Relaxed structures: ScIn6GaN8

One point defect at a time was put into ScIn6GaN8: In vacancy (site 5 of 6); Ga-on-In antisite (site 5 of 6); N interstitial. The perfect cell has 32 atoms. Its lattice was held, and the atoms relaxed.

ScIn6GaN8 (Pm), relaxed in HSE06:
{"group": "Pm", "cell": {"a": 6.067, "b": 3.49, "c": 11.184, "beta": 90.03}, "sites": [["Ga", "1b", 0.0047, 0.5, 0.7517], ["In", "1a", 0.5017, 0, 0.2507], ["In", "1a", 0.8341, 0, 0.9903], ["In", "1a", 0.8377, 0, 0.5088], ["In", "1b", 0.3291, 0.5, 0.5056], ["In", "1b", 0.3316, 0.5, 0.9947], ["In", "1b", 0.9988, 0.5, 0.2487], ["N", "1a", 0.4988, 0, 0.9318], ["N", "1a", 0.5023, 0, 0.4453], ["N", "1a", 0.8329, 0, 0.1841], ["N", "1a", 0.8468, 0, 0.7031], ["N", "1b", 0.0011, 0.5, 0.9267], ["N", "1b", 0.3186, 0.5, 0.6999], ["N", "1b", 0.3331, 0.5, 0.1878], ["N", "1b", 0.9987, 0.5, 0.441], ["Sc", "1a", 0.4966, 0, 0.7481]]}

ScIn6GaN8 (Pm), relaxed in r2SCAN:
{"group": "Pm", "cell": {"a": 6.08, "b": 3.495, "c": 11.209, "beta": 90.04}, "sites": [["Ga", "1a", 0.0049, 0, 0.7517], ["In", "1a", 0.329, 0, 0.506], ["In", "1a", 0.3315, 0, 0.9945], ["In", "1a", 0.9987, 0, 0.2488], ["In", "1b", 0.5019, 0.5, 0.2509], ["In", "1b", 0.834, 0.5, 0.99], ["In", "1b", 0.8379, 0.5, 0.5093], ["N", "1a", 0.0012, 0, 0.9261], ["N", "1a", 0.3179, 0, 0.7004], ["N", "1a", 0.333, 0, 0.1877], ["N", "1a", 0.9986, 0, 0.4409], ["N", "1b", 0.4987, 0.5, 0.9313], ["N", "1b", 0.5025, 0.5, 0.4455], ["N", "1b", 0.8327, 0.5, 0.1837], ["N", "1b", 0.8475, 0.5, 0.7038], ["Sc", "1b", 0.4966, 0.5, 0.7477]]}

A neutral In vacancy (site 5 of 6) in ScIn6GaN8 (Pm), 32-atom cell, spin-polarized, relaxed in HSE06:
31
Lattice="0 6.9793 0 -6.0671 3.4897 -0.0014 0.0027 -3.4897 11.184" pbc="T T T"
In -4.03 3.467 0.043
In -4.03 7.002 0.043
In -1.049 1.745 0.104
N -3.044 1.745 0.781
N -3.185 5.234 0.76
N -5.97 3.638 0.885
N -5.97 6.831 0.885
Sc -3.047 1.745 2.844
Ga -6.028 3.49 2.818
Sc -3.053 5.234 2.776
Ga -6.028 6.979 2.818
N -0.911 5.234 3.316
N -0.933 1.745 3.374
N -4.118 3.484 3.383
N -4.118 6.985 3.383
In -0.991 1.745 5.532
In -4.063 3.494 5.528
In -0.982 5.234 5.476
In -4.063 6.975 5.528
N -3.033 1.745 6.222
N -3.008 5.234 6.201
N -0.002 -0.011 6.258
N -0.002 3.5 6.258
In -3.103 1.745 8.384
In -6.058 3.44 8.398
In -3.026 5.234 8.352
In -6.058 7.029 8.398
N -1.033 1.745 8.809
N -1.034 -1.745 9.135
N -4.053 -0.021 9.078
N -4.053 3.51 9.078

A neutral In vacancy (site 5 of 6) in ScIn6GaN8 (Pm), 32-atom cell, spin-polarized, relaxed in PBEsol:
31
Lattice="0 6.9691 0 -6.0636 3.4846 -0.0029 0.0055 -3.4846 11.1849" pbc="T T T"
In -4.041 3.461 0.041
In -4.041 6.993 0.041
In -1.049 1.742 0.098
N -3.047 1.742 0.792
N -3.171 5.227 0.772
N -5.973 3.633 0.884
N -5.973 6.821 0.884
Sc -3.043 1.742 2.846
Ga -6.024 3.487 2.804
Sc -3.037 5.227 2.795
Ga -6.024 6.966 2.804
N -0.909 5.227 3.308
N -0.933 1.742 3.361
N -4.112 3.482 3.369
N -4.112 6.972 3.369
In -0.986 1.742 5.525
In -4.057 3.489 5.522
In -0.974 5.227 5.476
In -4.057 6.965 5.522
N -3.025 1.742 6.216
N -3 5.227 6.196
N -6.06 3.476 6.253
N -6.06 6.978 6.253
In -0.002 -0.026 8.412
In -3.076 1.742 8.392
In -0.002 3.511 8.412
In -3.023 5.227 8.353
N -1.035 1.742 8.85
N -1.032 -1.742 9.131
N -4.051 -0.019 9.077
N -4.051 3.503 9.077

A neutral In vacancy (site 5 of 6) in ScIn6GaN8 (Pm), 32-atom cell, spin-polarized, relaxed in r2SCAN:
31
Lattice="0 6.9909 0 -6.0802 3.4955 -0.0023 0.0043 -3.4955 11.2086" pbc="T T T"
In -4.042 3.471 0.042
In -4.042 7.015 0.042
In -1.053 1.748 0.107
N -3.053 1.748 0.791
N -3.177 5.243 0.76
N -5.986 3.64 0.889
N -5.986 6.847 0.889
Ga -6.039 3.494 2.816
Sc -3.052 5.243 2.784
Ga -6.039 6.992 2.816
Sc -3.053 1.748 2.854
N -0.907 5.243 3.317
N -0.93 1.748 3.372
N -4.13 3.492 3.382
N -4.13 6.994 3.382
In -0.992 1.748 5.538
In -4.073 3.501 5.537
In -0.981 5.243 5.487
In -4.073 6.986 5.537
N -3.038 1.748 6.231
N -3.012 5.243 6.21
N -0.001 -0.009 6.275
N -0.001 3.505 6.275
In -3.104 1.748 8.404
In -6.075 3.452 8.424
In -3.031 5.243 8.367
In -6.075 7.034 8.424
N -1.038 1.748 8.849
N -4.062 -0.022 9.097
N -4.062 3.517 9.097
N -1.038 -1.748 9.159

A neutral Ga-on-In antisite (site 5 of 6) in ScIn6GaN8 (Pm), 32-atom cell, relaxed in HSE06:
32
Lattice="0 6.9793 0 -6.0671 3.4897 -0.0014 0.0027 -3.4897 11.184" pbc="T T T"
In -1.009 1.745 0.109
In -4.051 3.49 0.064
Ga -1.007 5.234 0.092
In -4.051 6.979 0.064
N -2.909 5.234 0.708
N -0.055 -0.107 0.761
N -3.041 1.745 0.759
N -0.055 3.596 0.761
Ga -6.055 3.46 2.74
Ga -6.055 7.009 2.74
Sc -3.058 1.745 2.805
Sc -3.033 5.234 2.787
N -0.925 1.745 3.283
N -4.142 3.497 3.33
N -0.934 5.234 3.347
N -4.142 6.972 3.33
In -0.98 1.745 5.471
In -4.075 3.489 5.525
In -0.982 5.234 5.524
In -4.075 6.98 5.525
N -3.011 1.745 6.214
N -3.025 5.234 6.202
N -0.01 0.013 6.278
N -0.01 3.477 6.278
In -0.009 0.018 8.444
In -2.995 1.745 8.415
In -0.009 3.472 8.444
In -3.021 5.234 8.382
N -1.01 -1.745 9.126
N -4.038 0.002 9.089
N -4.038 3.487 9.089
N -1.005 1.745 9.278

A neutral Ga-on-In antisite (site 5 of 6) in ScIn6GaN8 (Pm), 32-atom cell, relaxed in PBEsol:
32
Lattice="0 6.9691 0 -6.0636 3.4846 -0.0029 0.0055 -3.4846 11.1849" pbc="T T T"
In -1.007 1.742 0.112
In -4.048 3.488 0.069
Ga -1.005 5.227 0.095
In -4.048 6.966 0.069
N -2.9 5.227 0.719
N -0.056 -0.11 0.766
N -3.039 1.742 0.77
N -0.056 3.595 0.766
Ga -6.053 3.455 2.74
Ga -6.053 6.999 2.74
Sc -3.055 1.742 2.81
Sc -3.032 5.227 2.79
N -0.927 1.742 3.273
N -4.14 3.492 3.319
N -0.938 5.227 3.339
N -4.14 6.962 3.319
In -0.979 1.742 5.461
In -4.07 3.484 5.516
In -0.98 5.227 5.517
In -4.07 6.97 5.516
N -3.006 1.742 6.214
N -3.022 5.227 6.203
N -0.008 0.013 6.277
N -0.008 3.471 6.277
In -0.006 0.019 8.442
In -2.988 1.742 8.412
In -0.006 3.465 8.442
In -3.017 5.227 8.381
N -1.008 -1.742 9.129
N -4.033 0.004 9.093
N -4.033 3.481 9.093
N -1.002 1.742 9.287

A neutral Ga-on-In antisite (site 5 of 6) in ScIn6GaN8 (Pm), 32-atom cell, relaxed in r2SCAN:
32
Lattice="0 6.9909 0 -6.0802 3.4955 -0.0023 0.0043 -3.4955 11.2086" pbc="T T T"
In -1.01 1.748 0.115
In -4.06 3.498 0.066
Ga -1.009 5.243 0.095
In -4.06 6.989 0.066
N -2.908 5.243 0.713
N -0.058 -0.113 0.768
N -3.048 1.748 0.765
N -0.058 3.608 0.768
Ga -6.068 3.464 2.743
Ga -6.068 7.022 2.743
Sc -3.064 1.748 2.813
Sc -3.039 5.243 2.795
N -0.924 1.748 3.28
N -4.156 3.503 3.33
N -0.933 5.243 3.349
N -4.156 6.983 3.33
In -0.981 1.748 5.475
In -4.084 3.495 5.532
In -0.982 5.243 5.532
In -4.084 6.992 5.532
N -3.015 1.748 6.225
N -3.031 5.243 6.214
N -0.01 0.014 6.293
N -0.01 3.482 6.293
In -2.997 1.748 8.432
In -3.026 5.243 8.399
In -0.008 0.019 8.463
In -0.008 3.476 8.463
N -1.011 -1.748 9.149
N -4.045 0.003 9.11
N -4.045 3.492 9.11
N -1.005 1.748 9.31

A neutral N interstitial in ScIn6GaN8 (Pm), 32-atom cell, spin-polarized, relaxed in HSE06:
33
Lattice="0 6.9793 0 -6.0671 3.4897 -0.0014 0.0027 -3.4897 11.184" pbc="T T T"
In -3.999 3.552 0.038
In -0.964 5.327 0.042
In -3.968 7.045 0.022
In -0.952 1.835 0.109
N -2.988 1.811 0.733
N -2.98 5.293 0.735
N -5.977 7.094 0.73
N -6.006 3.567 0.793
Ga -5.949 3.42 2.745
Ga -5.909 7.257 2.675
Sc -3.087 1.808 2.81
Sc -2.985 5.278 2.8
N -1.182 2.541 3.237
N -0.849 5.323 3.287
N -4.12 6.986 3.329
N -4.129 3.581 3.353
N -1.139 1.214 3.49
In -0.933 5.238 5.446
In -4.032 3.532 5.505
In -4.045 6.985 5.48
In -0.992 1.7 5.671
N -3.039 1.762 6.202
N -2.962 5.267 6.172
N -6.05 6.97 6.223
N -6.016 3.46 6.281
In -2.963 5.285 8.35
In -3.006 1.783 8.37
In -6.013 3.514 8.423
In -6.027 7.03 8.379
N -0.966 -1.709 9.125
N -4.006 0.034 9.063
N -0.978 1.789 9.063
N -3.981 3.545 9.055

A neutral N interstitial in ScIn6GaN8 (Pm), 32-atom cell, spin-polarized, relaxed in PBEsol:
33
Lattice="0 6.9691 0 -6.0636 3.4846 -0.0029 0.0055 -3.4846 11.1849" pbc="T T T"
In -4.002 3.552 0.042
In -0.966 5.333 0.04
In -3.961 7.037 0.018
In -0.955 1.846 0.117
N -2.991 1.813 0.741
N -2.978 5.289 0.747
N -5.969 7.098 0.725
N -6.007 3.575 0.808
Ga -5.897 7.254 2.668
Sc -3.095 1.807 2.806
Ga -5.944 3.421 2.754
Sc -2.978 5.268 2.805
N -1.188 2.544 3.19
N -4.121 3.576 3.347
N -0.853 5.321 3.28
N -4.112 6.968 3.318
N -1.135 1.232 3.505
In -0.933 5.217 5.438
In -4.022 3.522 5.499
In -4.041 6.967 5.468
In -0.987 1.676 5.683
N -3.038 1.75 6.201
N -2.955 5.256 6.175
N -6.045 6.948 6.216
N -6.002 3.431 6.286
In -2.958 5.279 8.348
In -3.004 1.778 8.367
In -6.006 3.505 8.428
In -6.023 7.02 8.373
N -0.966 -1.71 9.135
N -4.006 0.032 9.069
N -0.978 1.785 9.064
N -3.974 3.54 9.056

A neutral N interstitial in ScIn6GaN8 (Pm), 32-atom cell, spin-polarized, relaxed in r2SCAN:
33
Lattice="0 6.9909 0 -6.0802 3.4955 -0.0023 0.0043 -3.4955 11.2086" pbc="T T T"
In -4.008 3.559 0.039
In -0.967 5.338 0.044
In -3.976 7.056 0.022
In -0.955 1.841 0.115
N -2.995 1.815 0.741
N -2.987 5.302 0.743
N -5.989 7.108 0.738
N -6.019 3.575 0.802
Ga -5.96 3.426 2.75
Ga -5.92 7.268 2.681
Sc -3.098 1.811 2.817
Sc -2.99 5.286 2.81
N -1.185 2.55 3.245
N -0.846 5.333 3.285
N -4.131 6.994 3.33
N -4.14 3.588 3.354
N -1.14 1.21 3.497
In -0.933 5.245 5.45
In -4.039 3.539 5.512
In -4.054 6.996 5.487
In -0.992 1.701 5.677
N -3.045 1.764 6.212
N -2.964 5.276 6.182
N -6.062 6.981 6.235
N -6.027 3.462 6.295
In -3.011 1.786 8.384
In -6.025 3.52 8.442
In -2.966 5.295 8.365
In -6.04 7.042 8.395
N -4.014 0.033 9.083
N -0.98 1.792 9.086
N -3.988 3.552 9.076
N -0.967 -1.712 9.151
